Relaxed structures from a DFT study of interstitial Pd in Si2ON2 (Cmc21)

They can include metastable forms and reference structures, such as a clean host or a free molecule. Learned potentials proposed many of the starting structures, and made any amorphous part.

A periodic cell (N64O32PdSi64, charge -2), relaxed in r2SCAN:
161
Lattice="-8.8846 0 9.712 8.8846 0 9.712 -8.8846 11.0019 0" pbc="T T T"
N -6.322 7.576 0.729
Si -2.866 1.934 2.425
Si -5.947 7.455 2.396
Si -7.319 10.158 2.433
O -8.901 9.864 2.717
O -4.442 6.98 2.838
N -1.954 0.688 3.187
N 1.948 0.679 3.191
N -2.499 3.446 3.173
N -6.942 6.207 3.162
N -6.437 8.91 3.216
Si -6.02 3.587 4.844
Si -2.865 3.587 4.844
Si -7.309 6.342 4.83
Si -1.576 6.341 4.83
Si -1.562 0.815 4.859
Si 1.584 0.822 4.857
Si -11.754 9.073 4.868
Si -6.018 9.067 4.854
O 0.009 1.148 5.101
O -4.442 3.888 5.098
O -8.886 6.647 5.094
O -4.442 9.376 5.101
N -6.409 2.079 5.597
N -2.477 2.078 5.597
N 2.501 2.072 5.61
N -6.937 4.83 5.603
N -1.948 4.83 5.603
N -6.394 7.567 5.627
N -2.49 7.566 5.627
N -10.815 10.311 5.613
N -6.91 10.327 5.619
Si -6.054 1.937 7.268
Si -2.831 1.937 7.268
Si 2.871 1.923 7.283
Si -7.32 4.685 7.274
Si -1.565 4.685 7.274
Si 1.581 4.673 7.282
Si -11.738 7.446 7.304
Si -6.015 7.422 7.291
Si -2.87 7.422 7.291
Si -10.442 10.128 7.304
Si -7.284 10.183 7.285
Si -1.601 10.182 7.285
O 4.442 1.597 7.52
O -4.443 1.663 7.466
O -8.888 4.343 7.512
O 0.003 4.344 7.512
O -4.442 7.083 7.536
O -8.846 9.885 7.511
N -6.968 0.689 8.017
N -1.917 0.688 8.017
N 1.965 0.684 8.05
N -6.397 3.442 8.034
N -2.487 3.442 8.034
N 2.498 3.425 8.036
N -10.853 6.154 8.035
N -6.949 6.186 8.042
N -1.935 6.186 8.041
N 1.968 6.155 8.035
N -6.366 8.937 8.048
N -2.519 8.937 8.048
N -11.225 8.853 8.071
Pd -13.327 10.608 8.552
Si -7.29 0.781 9.721
Si -1.595 0.781 9.721
Si 1.56 0.829 9.715
Si 7.324 0.829 9.715
Si -11.747 3.586 9.711
Si -6.022 3.576 9.709
Si -2.863 3.576 9.709
Si 2.863 3.587 9.71
Si -7.335 6.333 9.712
Si -1.549 6.332 9.712
Si -10.497 6.376 9.707
Si 1.613 6.376 9.707
Si -6.016 9.078 9.724
Si -2.868 9.078 9.724
Si -14.61 9.203 9.798
Si -12.044 9.202 9.798
O -8.874 1.147 9.944
O -0.01 1.146 9.944
O -4.442 3.898 9.94
O 4.443 3.889 9.948
O -8.902 6.656 9.945
O 0.018 6.656 9.945
O -4.442 9.392 9.985
N -11.447 7.575 10.442
N -6.402 2.074 10.462
N -2.482 2.074 10.462
N 2.487 2.074 10.467
N 6.397 2.073 10.467
N -10.83 4.829 10.455
N -6.944 4.822 10.464
N -1.941 4.822 10.464
N 1.945 4.829 10.455
N -6.397 7.567 10.471
N -2.487 7.567 10.471
N -15.856 10.296 10.496
N -10.798 10.296 10.496
N -6.94 10.323 10.474
N -1.945 10.323 10.474
O -13.327 9.119 11
Si -6.019 1.91 12.13
Si -2.866 1.91 12.13
Si 2.865 1.934 12.137
Si -10.466 4.704 12.128
Si -7.32 4.671 12.137
Si -1.565 4.67 12.137
Si 1.581 4.704 12.127
Si -6.017 7.423 12.144
Si -2.867 7.423 12.144
Si -11.822 7.454 12.108
Si -10.45 10.158 12.146
Si -7.306 10.176 12.15
Si -1.579 10.176 12.15
O -4.442 1.617 12.382
O 4.442 1.612 12.375
O -8.892 4.351 12.378
O 0.007 4.351 12.378
O -4.442 7.089 12.371
O -8.868 9.864 12.429
N -1.948 0.679 12.903
N 1.953 0.688 12.899
N -6.393 3.427 12.886
N -2.491 3.426 12.886
N 2.499 3.446 12.885
N -10.827 6.207 12.874
N -6.942 6.179 12.891
N -1.943 6.179 12.891
N -11.331 8.909 12.929
N -6.375 8.934 12.897
N -2.51 8.934 12.897
Si -1.584 0.821 14.569
Si 1.562 0.815 14.571
Si -6.017 3.576 14.557
Si -2.867 3.576 14.557
Si -7.307 6.328 14.569
Si -1.577 6.328 14.569
Si -11.751 9.066 14.566
Si -6.015 9.074 14.58
O -0.01 1.148 14.813
O -4.442 3.903 14.796
O -8.882 6.647 14.806
O -4.442 9.416 14.803
N -2.502 2.071 15.322
N -6.943 4.81 15.315
N -1.941 4.81 15.315
N -6.372 7.555 15.313
N -2.512 7.555 15.313
N -10.859 10.327 15.331
N -6.954 10.311 15.325
Si -2.871 1.923 16.995
Si -1.581 4.672 16.994
Si -6.031 7.446 17.016
Si -7.328 10.128 17.016
O -4.442 7.142 17.225
O -8.923 9.886 17.223
N -2.497 3.424 17.748
N -1.965 0.683 17.762
N -6.545 8.853 17.783

A periodic cell (N64O32PdSi64, charge -4), relaxed in r2SCAN:
161
Lattice="-8.8846 0 9.712 8.8846 0 9.712 -8.8846 11.0019 0" pbc="T T T"
N -6.375 7.538 0.74
Pd 0.066 1.391 1.977
Si -10.202 10.334 2.313
Si -2.888 1.943 2.41
Si -6.051 7.452 2.425
Si -7.462 10.195 2.375
Si -1.64 4.738 2.451
O -4.473 7.124 2.648
O -8.87 9.459 2.86
N 2.107 0.572 3.244
N -2.062 0.697 3.25
N -2.554 3.472 3.178
N -6.942 6.181 3.192
N -6.389 8.946 3.161
Si -1.56 6.361 4.848
Si -11.737 9.13 4.788
Si -6.033 9.068 4.828
Si -1.58 0.841 4.861
Si 1.614 0.799 4.857
Si -6.022 3.555 4.874
Si -2.87 3.601 4.856
Si -7.312 6.313 4.868
O 0.019 1.093 5.069
O -4.449 3.891 5.117
O -8.885 6.621 5.123
O -4.457 9.39 5.109
N -6.361 2.033 5.603
N -2.425 2.125 5.633
N 2.462 2.085 5.609
N -6.942 4.801 5.624
N -1.968 4.856 5.611
N -6.396 7.555 5.623
N -2.498 7.592 5.606
N -6.932 10.296 5.639
N -10.848 10.352 5.636
Si 1.567 4.673 7.246
Si -5.977 1.853 7.291
Si 2.834 1.938 7.266
Si -2.819 1.957 7.287
Si -7.302 4.635 7.312
Si -1.573 4.704 7.274
Si -6.038 7.387 7.308
Si -2.878 7.44 7.273
Si -11.752 7.451 7.267
Si -10.459 10.19 7.287
Si -7.307 10.151 7.298
Si -1.597 10.222 7.311
O -4.376 1.622 7.478
O 4.403 1.662 7.5
O -8.896 4.354 7.492
O -0.009 4.366 7.517
O -4.449 7.086 7.512
O -8.89 9.845 7.539
N -1.906 0.708 8.049
N 1.94 0.67 8.042
N -6.351 3.382 8
N 2.443 3.423 8.046
N -10.823 6.21 8.036
N -1.948 6.201 8.033
N 1.963 6.154 8.035
N -2.513 8.932 8.014
N -11.386 8.955 8.046
N -6.745 0.573 8.066
N 6.794 0.648 8.075
N -2.471 3.459 8.052
N -6.927 6.133 8.088
N -6.412 8.898 8.056
O -8.843 1.36 8.984
Si 1.583 0.803 9.717
Si -1.567 0.85 9.724
Si -5.986 3.516 9.688
Si -2.869 3.62 9.716
Si 2.842 3.575 9.706
Si 5.983 3.58 9.71
Si -10.456 6.34 9.719
Si 1.578 6.317 9.698
Si -1.575 6.362 9.706
Si -6.026 9.011 9.732
Si -14.923 9.069 9.695
Si -11.765 9.097 9.715
Si -2.871 9.111 9.691
Si -7.436 0.865 9.766
Si 7.519 0.901 9.791
Si -7.312 6.203 9.811
O -4.433 3.996 9.917
O 4.404 3.951 9.932
O 0.007 6.656 9.928
O -13.338 9.393 9.944
O -4.461 9.388 9.93
O 0.011 1.145 9.98
O -8.885 6.639 9.964
N -6.138 1.952 10.385
N 6.295 2.071 10.434
N -7.091 4.61 10.41
N -2.485 7.595 10.444
N -15.892 10.253 10.417
N -1.903 10.308 10.387
N -2.482 2.106 10.47
N 2.49 2.062 10.467
N -10.878 4.845 10.476
N -1.927 4.846 10.468
N 1.909 4.803 10.472
N -6.363 7.499 10.474
N -11.376 7.598 10.473
N -10.843 10.346 10.476
N -6.95 10.289 10.461
Si -7.879 3.683 11.799
Si -5.958 1.851 12.115
Si 2.847 1.927 12.147
Si -1.58 4.725 12.147
Si -11.793 7.47 12.142
Si -2.826 7.537 12.134
Si -10.449 10.198 12.15
Si -7.296 10.159 12.145
Si -2.833 1.953 12.151
Si 1.564 4.681 12.15
Si -5.995 7.381 12.179
O -4.374 1.586 12.432
O 4.413 1.636 12.392
O -0.011 4.367 12.396
O -4.381 7.181 12.359
O -8.882 9.838 12.374
O -8.958 4.692 12.544
N -6.427 3.344 12.841
N -2.462 9.042 12.848
N -1.884 0.721 12.895
N 1.908 0.692 12.886
N 2.475 3.434 12.908
N -2.487 3.469 12.899
N -10.933 6.232 12.922
N -6.86 6.228 12.909
N -1.924 6.238 12.886
N -11.41 8.98 12.895
N -6.326 8.977 12.873
Si -6.075 3.592 14.476
Si -7.296 6.317 14.464
Si 1.576 0.804 14.577
Si -1.568 0.853 14.589
Si -2.906 3.597 14.569
Si -1.582 6.359 14.563
Si -11.763 9.104 14.58
Si -6.005 9.056 14.558
O 0.008 1.165 14.832
O -4.484 3.891 14.763
O -8.883 6.664 14.82
O -4.432 9.401 14.82
N -2.505 2.095 15.329
N -6.965 4.81 15.302
N -1.988 4.852 15.323
N -6.398 7.564 15.328
N -2.476 7.618 15.312
N -10.839 10.344 15.32
N -6.947 10.295 15.309
Si -2.884 1.913 17.022
Si -1.587 4.686 16.995
Si -6.021 7.406 16.971
Si -7.294 10.172 17.007
O -4.433 7.098 17.226
O -8.893 9.886 17.203
N -2.524 3.458 17.746
N -6.408 8.881 17.743

A periodic cell (N64O32PdSi64, charge -1, atomic moments summing to 0.7 μB), relaxed in r2SCAN:
161
Lattice="-8.8846 0 9.712 8.8846 0 9.712 -8.8846 11.0019 0" pbc="T T T"
N -6.345 7.577 0.735
Si -2.869 1.928 2.431
Si -1.576 4.689 2.423
Si -5.981 7.435 2.408
Si -7.314 10.164 2.427
O -8.894 9.86 2.689
O -4.443 7.035 2.775
N -1.947 0.684 3.187
N 1.947 0.679 3.188
N -2.498 3.439 3.18
N -6.945 6.195 3.172
N -6.421 8.915 3.202
Si -7.31 6.335 4.842
Si -1.574 6.334 4.842
Si -6.016 9.072 4.85
Si -1.565 0.82 4.859
Si 1.581 0.825 4.856
Si -6.018 3.582 4.852
Si -2.867 3.581 4.852
Si -11.752 9.075 4.859
O 0.007 1.149 5.102
O -4.442 3.893 5.102
O -8.886 6.649 5.097
O -4.442 9.39 5.096
N -6.397 2.071 5.606
N -2.489 2.071 5.606
N 2.501 2.07 5.614
N -6.938 4.824 5.608
N -1.947 4.823 5.608
N -6.392 7.568 5.618
N -2.493 7.567 5.618
N -10.818 10.313 5.614
N -6.92 10.326 5.616
Si -6.04 1.929 7.279
Si -2.845 1.928 7.279
Si 2.87 1.927 7.287
Si -7.312 4.679 7.28
Si -1.573 4.679 7.28
Si 1.571 4.672 7.287
Si -11.745 7.424 7.29
Si -6.014 7.421 7.284
Si -2.871 7.42 7.284
Si -10.431 10.149 7.296
Si -7.287 10.177 7.285
Si -1.598 10.177 7.284
O -4.443 1.598 7.497
O 4.442 1.601 7.528
O -8.881 4.34 7.522
O -0.004 4.341 7.522
O -4.442 7.084 7.53
O -8.852 9.855 7.522
N -6.985 0.695 8.021
N -1.9 0.694 8.021
N 1.955 0.683 8.045
N -6.378 3.441 8.036
N -2.506 3.44 8.036
N 2.497 3.431 8.041
N -10.83 6.17 8.035
N -6.945 6.186 8.042
N -1.94 6.185 8.042
N 1.946 6.17 8.036
N -6.366 8.934 8.042
N -2.518 8.933 8.042
N -11.296 8.887 8.055
Pd -13.327 10.271 8.275
Si -7.311 0.806 9.719
Si -1.574 0.805 9.719
Si 1.573 0.832 9.715
Si 7.312 0.831 9.715
Si -11.75 3.587 9.714
Si -6.017 3.576 9.715
Si -2.867 3.575 9.715
Si 2.866 3.588 9.714
Si -7.325 6.329 9.714
Si -1.56 6.329 9.714
Si -10.48 6.362 9.713
Si 1.595 6.362 9.712
Si -6.014 9.079 9.717
Si -2.871 9.079 9.717
Si -14.689 9.162 9.796
Si -11.965 9.162 9.796
O -8.887 1.154 9.96
O 0.002 1.153 9.959
O -4.442 3.899 9.956
O 4.442 3.901 9.953
O -8.893 6.657 9.956
O 0.008 6.657 9.955
O -4.442 9.399 9.974
N -11.425 7.576 10.446
N -6.392 2.068 10.464
N -2.493 2.067 10.464
N 2.498 2.074 10.47
N 6.386 2.073 10.47
N -10.825 4.826 10.462
N -6.943 4.819 10.466
N -1.941 4.819 10.466
N 1.94 4.827 10.462
N -6.391 7.569 10.467
N -2.494 7.569 10.467
N -15.839 10.316 10.479
N -10.814 10.315 10.479
N -6.936 10.323 10.47
N -1.948 10.322 10.47
O -13.327 9.23 10.841
Si -6.017 1.915 12.136
Si -2.868 1.915 12.136
Si 2.868 1.929 12.143
Si -7.316 4.67 12.139
Si -1.569 4.669 12.139
Si 1.575 4.69 12.135
Si -11.788 7.434 12.119
Si -6.017 7.421 12.14
Si -2.868 7.42 12.14
Si -10.456 10.163 12.139
Si -7.311 10.176 12.143
Si -1.575 10.176 12.143
O -4.443 1.611 12.384
O 4.442 1.605 12.387
O -8.888 4.348 12.383
O 0.002 4.348 12.382
O -4.443 7.094 12.377
O -8.876 9.86 12.401
N -1.948 0.678 12.9
N 1.946 0.685 12.898
N -6.39 3.43 12.894
N -2.494 3.429 12.894
N 2.498 3.44 12.892
N -10.825 6.194 12.884
N -6.939 6.179 12.894
N -1.945 6.178 12.894
N -11.347 8.914 12.914
N -6.384 8.932 12.893
N -2.501 8.931 12.893
Si -1.582 0.825 14.568
Si 1.565 0.821 14.571
Si -6.017 3.577 14.566
Si -2.868 3.577 14.566
Si -7.31 6.327 14.568
Si -1.574 6.327 14.568
Si -11.753 9.071 14.562
Si -6.018 9.076 14.571
O -0.008 1.149 14.814
O -4.442 3.902 14.806
O -8.883 6.649 14.809
O -4.442 9.415 14.799
N -2.502 2.069 15.326
N -6.946 4.814 15.322
N -1.938 4.813 15.322
N -6.377 7.562 15.313
N -2.508 7.561 15.313
N -10.85 10.325 15.328
N -6.951 10.314 15.326
Si -2.87 1.926 16.999
Si -1.571 4.672 16.999
Si -6.024 7.425 17.002
Si -7.338 10.149 17.008
O -4.442 7.095 17.22
O -8.918 9.854 17.234
N -1.955 0.683 17.757
N -2.497 3.43 17.753
N -6.472 8.889 17.767

A periodic cell (N64O32PdSi64, charge +1, atomic moments summing to 1 μB), relaxed in r2SCAN:
161
Lattice="-8.8846 0 9.712 8.8846 0 9.712 -8.8846 11.0019 0" pbc="T T T"
N -2.39 2.119 0.758
N -6.375 7.544 0.758
Si -2.839 1.94 2.444
Si -6.022 7.409 2.435
Si -7.31 10.154 2.439
Si -1.584 4.716 2.494
O -4.448 7.1 2.681
O -8.887 9.844 2.66
N -1.916 0.7 3.186
N 1.944 0.666 3.188
N -2.507 3.455 3.195
N -6.942 6.166 3.187
N -6.392 8.915 3.195
Si -1.561 0.839 4.868
Si 1.577 0.814 4.865
Si -6.012 3.567 4.854
Si -2.871 3.593 4.878
Si -7.309 6.319 4.859
Si -1.569 6.353 4.875
Si -11.754 9.091 4.863
Si -6.017 9.066 4.867
O 0.01 1.159 5.114
O -4.444 3.905 5.113
O -8.877 6.653 5.116
O -4.449 9.407 5.113
N -6.372 2.055 5.609
N -2.49 2.081 5.618
N 2.511 2.053 5.615
N -6.945 4.803 5.609
N -1.946 4.838 5.62
N -6.377 7.551 5.618
N -2.495 7.59 5.624
N -10.827 10.333 5.615
N -6.949 10.304 5.618
Si -6.003 1.905 7.278
Si -2.863 1.932 7.291
Si 2.87 1.908 7.291
Si -7.312 4.657 7.276
Si -1.573 4.681 7.294
Si 1.569 4.66 7.286
Si -11.756 7.439 7.282
Si -6.01 7.408 7.291
Si -2.869 7.433 7.294
Si -10.455 10.182 7.288
Si -7.316 10.159 7.291
Si -1.572 10.175 7.277
O -4.434 1.599 7.537
O 4.447 1.589 7.543
O -8.895 4.339 7.522
O -0.003 4.339 7.536
O -4.438 7.093 7.543
O -8.888 9.842 7.538
N -6.914 0.654 8.035
N -1.935 0.693 8.042
N 1.945 0.667 8.043
N -6.4 3.409 8.042
N -2.515 3.448 8.046
N 2.503 3.422 8.041
N -10.821 6.198 8.042
N -6.936 6.157 8.046
N -1.934 6.196 8.042
N 1.947 6.167 8.04
N -11.387 8.944 8.044
N -6.393 8.913 8.046
N -2.506 8.949 8.045
Si -7.245 0.768 9.705
Si -1.572 0.841 9.717
Si 1.568 0.812 9.715
Si 7.318 0.792 9.691
Si -6.018 3.554 9.709
Si -2.883 3.595 9.72
Si 2.856 3.564 9.716
Si -7.32 6.324 9.71
Si -1.567 6.336 9.716
Si 1.573 6.314 9.712
Si -10.451 6.383 9.705
Si -14.89 9.046 9.713
Si -11.756 9.096 9.715
Si -6.019 9.059 9.717
Si -2.88 9.077 9.717
O -8.845 1.089 9.95
O 0.001 1.157 9.967
O -4.466 3.931 9.975
O 4.438 3.896 9.988
O -8.882 6.69 9.963
O 0.006 6.65 9.964
O -13.328 9.405 9.96
O -4.45 9.398 9.967
Pd -9.148 3.33 10.118
N -6.373 2.04 10.47
N -2.512 2.079 10.465
N 2.504 2.051 10.463
N -7.06 4.749 10.461
N -10.789 4.838 10.48
N -1.95 4.83 10.471
N 1.937 4.803 10.469
N -6.367 7.531 10.47
N -11.393 7.581 10.476
N -2.489 7.578 10.471
N -15.809 10.283 10.479
N -10.829 10.331 10.47
N -6.952 10.297 10.466
N -1.96 10.33 10.473
Si -2.867 1.933 12.142
Si 2.885 1.91 12.133
Si -1.568 4.679 12.142
Si 1.572 4.656 12.144
Si -5.993 7.419 12.148
Si -2.855 7.434 12.145
Si -10.455 10.188 12.143
Si -7.31 10.164 12.143
Si -1.573 10.18 12.149
Si -6.009 1.904 12.155
Si -7.314 4.672 12.189
Si -11.771 7.454 12.152
O 4.474 1.599 12.325
O -4.438 1.595 12.395
O 0 4.333 12.388
O -4.423 7.099 12.392
O -8.885 9.852 12.396
O -8.893 4.437 12.53
N -1.932 0.699 12.894
N 1.967 0.669 12.896
N -6.393 3.415 12.901
N -2.506 3.445 12.894
N 2.511 3.417 12.892
N -10.849 6.22 12.916
N -6.909 6.176 12.903
N -1.923 6.196 12.892
N -6.381 8.924 12.895
N -2.501 8.948 12.902
N -11.396 8.959 12.901
Si -1.562 0.842 14.567
Si 1.58 0.818 14.566
Si -6.014 3.567 14.58
Si -2.873 3.591 14.564
Si -7.305 6.325 14.575
Si -1.565 6.343 14.565
Si -11.761 9.095 14.576
Si -6.009 9.069 14.57
O 0.011 1.156 14.814
O -4.446 3.905 14.816
O -8.876 6.665 14.808
O -4.442 9.41 14.821
N -2.492 2.083 15.323
N -6.947 4.808 15.324
N -1.95 4.835 15.318
N -6.373 7.558 15.327
N -2.492 7.58 15.324
N -10.829 10.336 15.322
N -6.945 10.305 15.319
Si -2.876 1.93 16.987
Si -1.582 4.693 16.983
Si -6.01 7.407 16.999
Si -7.309 10.15 16.989
O -4.436 7.09 17.249
O -8.886 9.853 17.247
N -1.932 0.696 17.743
N -2.532 3.459 17.735
N -6.387 8.914 17.754
Si -2.895 3.604 19.403

A periodic cell (N32O16PdSi32, charge -2), relaxed in r2SCAN:
81
Lattice="8.8846 -5.5009 0 -8.8846 -5.5009 0 0 -5.5009 -9.712" pbc="T T T"
Si -1.574 -10.257 -9.682
Si 1.61 -10.272 -9.68
Si -7.284 -10.211 -9.67
Si 7.323 -10.196 -9.672
Si -2.826 -7.481 -9.664
Si 2.856 -7.494 -9.663
O 0.019 -9.98 -9.462
O 0.02 -15.391 -9.399
O -4.474 -12.665 -9.337
O 4.502 -12.662 -9.337
N -2.501 -14.464 -8.938
N 2.541 -14.479 -8.936
N 1.998 -11.759 -8.887
N -6.95 -11.737 -8.935
N -1.974 -11.74 -8.888
N 6.975 -11.719 -8.937
N -2.416 -8.968 -8.897
N 2.454 -8.983 -8.896
Si -5.97 -9.131 -7.263
Si 6.001 -9.118 -7.266
Si -1.568 -6.356 -7.253
Si 1.599 -6.368 -7.251
Si -1.566 -11.891 -7.242
Si 1.593 -11.904 -7.241
Si -2.817 -9.119 -7.245
Si 2.849 -9.133 -7.243
O 0.012 -12.209 -7.009
O -4.392 -9.425 -7.025
O 4.427 -9.431 -7.028
O 0.014 -6.642 -7.009
N -2.476 -13.133 -6.478
N -6.821 -10.399 -6.511
N -1.924 -10.378 -6.481
N 1.96 -10.394 -6.478
N 6.861 -10.382 -6.516
N -6.389 -7.648 -6.475
N -2.459 -7.617 -6.497
N 2.485 -7.632 -6.496
O 0.02 -4.265 -5.023
Si -1.527 -4.718 -4.852
Si -1.566 -10.221 -4.81
Si 1.598 -10.233 -4.808
Si -6.016 -7.508 -4.801
Si 2.872 -7.465 -4.82
Si 6.043 -7.496 -4.802
Si -2.844 -7.449 -4.821
Si 1.562 -4.731 -4.847
O 0.017 -9.944 -4.575
O -4.439 -7.186 -4.605
O 4.465 -7.194 -4.6
N -1.949 -11.726 -4.051
N 1.97 -11.742 -4.05
N -2.475 -8.97 -4.083
N 2.508 -8.986 -4.078
N -1.939 -6.209 -4.111
N 1.964 -6.226 -4.113
N -6.423 -8.996 -4.037
N 6.468 -8.979 -4.039
O 0.02 -5.315 -2.718
Si -2.859 -9.057 -2.401
Si 2.893 -9.074 -2.397
Si -7.287 -6.384 -2.379
Si 1.356 -6.351 -2.439
Si 7.317 -6.369 -2.38
Si -1.329 -6.334 -2.44
Si -2.85 -3.673 -2.375
Si 2.885 -3.689 -2.372
O -4.411 -9.488 -2.223
O 4.452 -9.485 -2.229
O 0.013 -12.19 -2.141
Pd -0.003 -8.116 -1.938
N 2.683 -7.553 -1.669
N -2.665 -7.532 -1.672
N -1.892 -10.319 -1.648
N 1.939 -10.343 -1.642
N -6.37 -7.638 -1.628
N 6.391 -7.618 -1.632
N 2.14 -4.956 -1.544
N -2.096 -4.936 -1.549
Si 2.936 -7.454 0
Si -2.906 -7.44 0

A periodic cell (N32O16PdSi32, charge -2), relaxed in r2SCAN:
81
Lattice="8.8846 -5.5009 0 -8.8846 -5.5009 0 0 -5.5009 -9.712" pbc="T T T"
Si 2.89 -12.933 -9.69
Si 1.683 -10.144 -9.688
Si 2.897 -7.352 -9.675
O -0.029 -15.387 -9.574
O 4.496 -12.709 -9.531
O 0.103 -9.874 -9.488
O -4.378 -12.525 -9.433
N -2.493 -14.431 -8.989
N -1.851 -11.682 -9.005
N 6.894 -11.669 -8.999
N -2.273 -8.878 -9.023
N 2.368 -14.344 -8.915
N -6.907 -11.62 -8.934
N 2.092 -11.61 -8.939
N 2.557 -8.863 -8.934
Pd -4.543 -10.534 -8.116
Si -2.905 -9.206 -7.396
Si -1.467 -11.807 -7.317
Si 1.676 -11.769 -7.286
Si 6.071 -9.077 -7.302
Si 2.898 -8.989 -7.256
Si -1.641 -6.409 -7.331
Si 1.458 -6.287 -7.279
O 0.1 -12.126 -7.101
Si -5.992 -9.148 -7.103
O -0.079 -6.841 -7.149
O 4.483 -9.291 -7.017
N -2.362 -13.08 -6.57
N 2.574 -12.984 -6.57
N 6.946 -10.371 -6.573
N -1.778 -10.294 -6.559
N -2.624 -7.628 -6.586
N 1.575 -4.749 -6.624
N 1.986 -10.238 -6.532
N 2.494 -7.476 -6.521
O -5.451 -9.363 -5.438
Si -1.465 -10.163 -4.889
Si -5.951 -7.611 -4.881
Si -2.901 -7.476 -4.891
Si 6.124 -7.436 -4.904
Si 2.95 -7.344 -4.863
Si -1.507 -4.739 -4.9
Si 1.716 -4.553 -4.887
Si 1.677 -10.151 -4.841
O 4.552 -7.12 -4.69
O 0.093 -9.831 -4.572
O 0.036 -4.556 -4.582
O -4.421 -7.144 -4.47
N -1.845 -11.691 -4.151
N 6.469 -8.956 -4.157
N 2.092 -11.63 -4.118
N -2.426 -8.957 -4.134
N 2.553 -8.851 -4.106
N -1.955 -6.232 -4.15
N 2.142 -6.065 -4.079
N -6.89 -8.672 -3.829
Si -2.889 -9.077 -2.491
Si -1.516 -6.352 -2.496
Si -7.231 -6.285 -2.474
Si 7.371 -6.314 -2.474
Si -2.796 -3.588 -2.488
Si 2.924 -9.031 -2.434
Si 1.661 -6.268 -2.448
Si 2.789 -3.477 -2.393
O -4.485 -9.316 -2.331
O 0.072 -6.64 -2.276
O 0.062 -12.057 -2.192
O 4.509 -9.373 -2.228
N -2.01 -10.337 -1.711
N 2.007 -10.27 -1.676
N -2.45 -7.582 -1.701
N 6.465 -7.578 -1.742
N 2.546 -7.528 -1.671
N -1.876 -4.837 -1.726
N -6.336 -7.477 -1.598
N 2.024 -4.798 -1.622
Si -1.461 -4.665 -0.059
Si -2.811 -1.953 -0.067
Si -2.801 -7.412 -0.029
Si 7.285 -4.686 -0.048
Si -7.307 -4.603 -0.006

A periodic cell (N32O16PdSi32, charge -1, atomic moments summing to 0.7 μB), relaxed in r2SCAN:
81
Lattice="8.8846 -5.5009 0 -8.8846 -5.5009 0 0 -5.5009 -9.712" pbc="T T T"
Si -2.904 -12.922 -9.673
Si 2.894 -12.918 -9.672
Si -7.312 -10.159 -9.672
Si -1.593 -10.224 -9.666
Si 1.582 -10.223 -9.665
Si 7.305 -10.163 -9.673
Si -2.834 -7.441 -9.679
Si 2.825 -7.439 -9.678
O -0.004 -15.341 -9.45
O -4.49 -12.646 -9.466
O 4.481 -12.642 -9.469
O -0.006 -9.952 -9.452
N -2.524 -14.443 -8.926
N 2.517 -14.439 -8.925
N -6.959 -11.679 -8.925
N -2.094 -11.655 -8.891
N 2.085 -11.652 -8.889
N 6.952 -11.683 -8.925
N -2.45 -8.928 -8.926
N 2.436 -8.925 -8.925
O -0.006 -12.467 -7.772
Si -5.97 -9.095 -7.26
Si -2.833 -9.11 -7.265
Si 2.824 -9.108 -7.265
Si 5.962 -9.097 -7.261
Si -1.581 -6.334 -7.25
Si 1.573 -6.331 -7.25
Si -1.484 -11.913 -7.222
Si 1.471 -11.911 -7.217
O -4.404 -9.468 -7.029
O 4.395 -9.469 -7.034
O -0.004 -6.634 -6.99
N 2.59 -13.083 -6.516
N -6.922 -10.325 -6.499
N -1.87 -10.324 -6.528
N 1.861 -10.321 -6.526
N 6.91 -10.328 -6.499
N -2.498 -7.585 -6.505
N 2.491 -7.581 -6.505
N 6.288 -7.586 -6.516
Pd -0.004 -12.389 -5.203
Si -1.501 -10.208 -4.85
Si 1.498 -10.203 -4.849
Si -2.856 -7.462 -4.827
Si 2.849 -7.458 -4.827
Si -5.992 -7.439 -4.832
Si 5.984 -7.441 -4.832
Si -1.587 -4.692 -4.831
Si 1.576 -4.689 -4.83
O -4.423 -7.125 -4.551
O 4.416 -7.119 -4.555
O -0.006 -4.366 -4.597
O -0.002 -9.652 -4.433
N -2.507 -8.977 -4.088
N 2.502 -8.971 -4.086
N -6.399 -8.944 -4.067
N 6.386 -8.948 -4.069
N -1.939 -6.205 -4.074
N 1.931 -6.202 -4.073
N -2.004 -11.687 -4.03
N 2.001 -11.682 -4.03
Si -2.879 -9.092 -2.414
Si 2.87 -9.088 -2.411
Si -7.302 -6.322 -2.372
Si -1.579 -6.349 -2.395
Si 1.569 -6.346 -2.394
Si 7.295 -6.326 -2.371
Si -2.863 -3.594 -2.393
Si 2.853 -3.591 -2.392
O -4.456 -9.403 -2.159
O 4.446 -9.403 -2.155
O -0.005 -6.669 -2.152
O -0.003 -12.117 -2.14
N -1.968 -10.324 -1.627
N 1.958 -10.321 -1.627
N -6.422 -7.589 -1.636
N -2.508 -7.585 -1.642
N 2.499 -7.581 -1.642
N 6.416 -7.594 -1.636
N -1.953 -4.841 -1.643
N 1.942 -4.837 -1.642
